Computed properties of MgYAu2 (P4/mmm)

This crystal was built from MgYAu2 (P63/mmc) by relaxing it anew from a structure of space group P4/mmm.

How was it computed?
We optimised the atoms and lattice with plane-wave r2SCAN in our DFT code, keeping the symmetry. We then ran PBEsol+SOC (VASP) on the result. For comparison we relaxed it with the hybrid HSE06 (our DFT code) and PBEsol (our DFT code).

Computing times, on virtual CPUs of a shared AMD EPYC server
Method | k-points | One run
r2SCAN (our DFT code) | 11×11×6 | 44 s on 1 CPU
PBEsol (our DFT code) | 11×11×6 | 20 s on 1 CPU
PBEsol+SOC (VASP) | 11×11×6 | not given
HSE06 (our DFT code) | 9×9×5 | 55 s on 4 CPUs
One run is the wall time to compute the 4-atom cell from scratch, at fixed geometry with those k-points, plus any analysis of its bands, orbitals and charges, which differs between methods.

The Fermi velocity is from interpolated bands, which at times puts it 10 to 20% too low. HSE06 tends to make a metal's bands too wide and its moments too large, so a GGA is often nearer to measurement. The density of states is a broadened average over interpolated bands, and can be 20% or more from the value at the Fermi level itself.

What does the calculation predict?
Formation energy (eV/atom): r2SCAN gives −0.769, HSE06 gives −0.732, PBEsol gives −0.733
Volume per atom (Å³): r2SCAN gives 20.36, HSE06 gives 20.58, PBEsol gives 19.92
Bulk modulus (GPa): r2SCAN gives 87, HSE06 gives 79, PBEsol gives 89
Density of states at E_F (states/eV per atom): r2SCAN gives 0.45, HSE06 gives 0.44, PBEsol gives 0.48, PBEsol+SOC gives 0.50
Shear modulus (GPa): r2SCAN gives 32, HSE06 gives 31, PBEsol gives 33
Debye temperature from elasticity (K): r2SCAN gives 216, HSE06 gives 212, PBEsol gives 216
Highest phonon at Γ (cm⁻¹): HSE06 gives 219, PBEsol gives 238
Mean Fermi velocity (10⁵ m/s): r2SCAN gives 7.6, HSE06 gives 7.1, PBEsol gives 7.0, PBEsol+SOC gives 6.4

It has no band gap in r2SCAN. It has none in HSE06 either.

What is known of its stability?
At 0 K, PBEsol finds no imaginary vibration at the zone centre. In r2SCAN another structure, of space group P63/mmc, lies 61 meV/atom lower.

Where are the atoms?
The crystal is tetragonal, P4/mmm (No. 123), with a = 3.434 Å, c = 6.906 Å. Its sites are Mg 1b (0, 0, 1/2); Y 1a (0, 0, 0); Au 2h (1/2, 1/2, 0.270).